Relaxed structures: Ag3Sn

Biaxial strain was applied to Ag3Sn in the (010) plane. Positive strain is tensile. The atoms and the rest of the lattice relaxed, so that the only stress is the imposed one.

Ag3Sn (Pmmn), +1.5% biaxial strain in the (010) plane, relaxed in PBEsol (VASP):
{"group": "Pmmn", "origin": 2, "cell": {"a": 4.858, "b": 5.843, "c": 5.201}, "sites": [["Ag", "2b", 0.25, 0.75, 0.6749], ["Ag", "4e", 0.25, 0.5009, 0.1618], ["Sn", "2a", 0.25, 0.25, 0.6648]]}

Ag3Sn (Pmmn), +3% biaxial strain in the (010) plane, relaxed in PBEsol (VASP):
{"group": "Pmmn", "origin": 2, "cell": {"a": 4.93, "b": 5.771, "c": 5.278}, "sites": [["Ag", "2b", 0.25, 0.75, 0.6768], ["Ag", "4e", 0.25, 0.501, 0.1604], ["Sn", "2a", 0.25, 0.25, 0.6613]]}

Ag3Sn (Pmmn), +4.5% biaxial strain in the (010) plane, relaxed in PBEsol (VASP):
{"group": "Pmmn", "origin": 2, "cell": {"a": 5.002, "b": 5.707, "c": 5.354}, "sites": [["Ag", "2b", 0.25, 0.75, 0.6803], ["Ag", "4e", 0.25, 0.5009, 0.1595], ["Sn", "2a", 0.25, 0.25, 0.657]]}

Ag3Sn (Pmmn), +4.5% biaxial strain in the (010) plane, other dimensions held, relaxed in PBEsol (VASP):
{"group": "Pmmn", "origin": 2, "cell": {"a": 5.002, "b": 5.923, "c": 5.354}, "sites": [["Ag", "2b", 0.25, 0.75, 0.6814], ["Ag", "4e", 0.25, 0.5011, 0.1611], ["Sn", "2a", 0.25, 0.25, 0.6614]]}
